Relaxed structures: In4P2AsSb

In In4P2AsSb, every As atom was replaced by N or Bi. Each began in the structure of In4P2AsSb, and the atoms and the lattice relaxed within its symmetry.

In4P2AsSb (Pmm2), relaxed in PBE (VASP):
{"group": "Pmm2", "cell": {"a": 4.371, "b": 4.371, "c": 12.374}, "sites": [["As", "1d", 0.5, 0.5, 0.2366], ["In", "1b", 0, 0.5, 0.3617], ["In", "1b", 0, 0.5, 0.8797], ["In", "1c", 0.5, 0, 0.1114], ["In", "1c", 0.5, 0, 0.6473], ["P", "1a", 0, 0, 0.9954], ["P", "1d", 0.5, 0.5, 0.7636], ["Sb", "1a", 0, 0, 0.5044]]}
